Relaxed structures: S

One point defect at a time was put into pure S: S vacancy; O interstitial; F interstitial. The perfect cell has 24 atoms. Its lattice was held, and the atoms relaxed.

S (P3121), relaxed in PBEsol (GPAW):
{"group": "P3_121", "cell": {"a": 4.394, "c": 4.405}, "sites": [["S", "3a", 0, 0.8069, "2/3"]]}

A neutral S vacancy in S (P3121), 24-atom cell, relaxed in PBEsol (GPAW):
23
Lattice="0 0 -8.81 4.3941 -7.6108 0 -4.3941 -7.6108 0" pbc="T T T"
S -0.375 -8.347 -8.785
S 1.754 -4.506 -8.794
S -0.352 -0.657 -8.727
S -1.419 -3.863 -7.373
S -1.419 -11.358 -7.311
S 0.929 -7.611 -7.342
S -0.352 -14.565 -5.956
S 1.754 -10.715 -5.889
S -0.375 -6.875 -5.899
S 1.674 -3.036 -5.852
S 1.673 -12.214 -4.443
S -0.392 -8.335 -4.427
S 1.739 -4.494 -4.378
S 4.015 -8.034 -4.335
S -1.43 -3.897 -2.97
S -1.43 -11.325 -2.903
S -3.222 -7.611 -2.937
S 0.865 -7.611 -2.937
S 1.739 -10.728 -1.495
S 4.015 -7.187 -1.538
S -0.392 -6.887 -1.446
S 1.673 -3.008 -1.431
S 1.674 -12.186 -0.021

A neutral O interstitial in S (P3121), 24-atom cell, relaxed in PBEsol (GPAW):
25
Lattice="0 0 -8.81 4.3941 -7.6108 0 -4.3941 -7.6108 0" pbc="T T T"
S 0.228 -0.767 -8.277
S 1.115 -7.822 -7.664
S -1.411 -11.282 -7.468
S -1.673 -3.394 -7.375
S -3.583 -7.067 -6.779
S 0.037 -6.661 -6.305
S -2.644 -10.546 -5.966
S 1.431 -10.654 -5.83
S 3.707 -7.243 -5.352
S -0.503 -7.968 -4.82
S 1.466 -12.217 -4.456
S 1.87 -4.381 -4.487
S 0.087 -0.894 -3.904
S 1.026 -7.843 -3.389
S -1.442 -4.128 -3.058
S -1.371 -11.147 -2.988
S -3.503 -7.258 -2.467
S 0.09 -6.871 -1.829
S 2.213 -10.553 -1.614
S 1.639 -2.928 -1.562
S 3.816 -7.228 -0.976
O -2.15 -5.698 -0.444
S -0.231 -8.298 -0.349
S 1.553 -12.049 -0.073
S 1.704 -4.406 -0.115

A neutral F interstitial in S (P3121), 24-atom cell, relaxed in PBEsol (GPAW):
25
Lattice="0 0 -8.81 4.3941 -7.6108 0 -4.3941 -7.6108 0" pbc="T T T"
S 0.199 -8.359 -8.637
S 0.289 -0.967 -8.085
S -1.73 -4.53 -7.88
S -1.297 -11.449 -7.421
S 0.992 -7.078 -7.186
S -3.936 -7.104 -6.615
S 2.042 -10.883 -6.354
S -2.228 -10.281 -5.978
S -0.466 -7.048 -5.725
S 3.515 -7.696 -5.159
S 1.126 -11.98 -4.917
S 1.542 -4.055 -4.562
S 0.153 -8.36 -4.25
S 0.262 -1.009 -3.697
S -1.595 -4.07 -3.324
S -1.406 -11.586 -3.099
S 1.013 -7.132 -2.801
S -3.869 -7.156 -2.252
F -0.268 -4.146 -2.091
S 1.537 -10.824 -1.937
S -2.059 -10.314 -1.6
S -0.414 -7.066 -1.311
S 3.566 -7.684 -0.774
S 1.177 -12.254 -0.506
S 1.717 -4.053 -0.127
